Relaxed structures: NbTaV2Si4

Hydrostatic pressure was applied to NbTaV2Si4. The atoms and the lattice relaxed at each pressure.

NbTaV2Si4 (Pmmm), at 4 GPa, relaxed in PBEsol (VASP):
{"group": "Pmmm", "cell": {"a": 3.329, "b": 4.388, "c": 7.551}, "sites": [["Nb", "1e", 0, 0.5, 0], ["Si", "2q", 0, 0, 0.2413], ["Si", "2t", 0.5, 0.5, 0.258], ["Ta", "1d", 0.5, 0, 0.5], ["V", "1b", 0.5, 0, 0], ["V", "1g", 0, 0.5, 0.5]]}

NbTaV2Si4 (Pmmm), at 8 GPa, relaxed in PBEsol (VASP):
{"group": "Pmmm", "cell": {"a": 3.308, "b": 4.343, "c": 7.526}, "sites": [["Nb", "1e", 0, 0.5, 0], ["Si", "2q", 0, 0, 0.2414], ["Si", "2t", 0.5, 0.5, 0.2578], ["Ta", "1d", 0.5, 0, 0.5], ["V", "1b", 0.5, 0, 0], ["V", "1g", 0, 0.5, 0.5]]}

NbTaV2Si4 (Pmmm), at 16 GPa, relaxed in PBEsol (VASP):
{"group": "Pmmm", "cell": {"a": 3.271, "b": 4.264, "c": 7.483}, "sites": [["Nb", "1e", 0, 0.5, 0], ["Si", "2q", 0, 0, 0.2416], ["Si", "2t", 0.5, 0.5, 0.2576], ["Ta", "1d", 0.5, 0, 0.5], ["V", "1b", 0.5, 0, 0], ["V", "1g", 0, 0.5, 0.5]]}
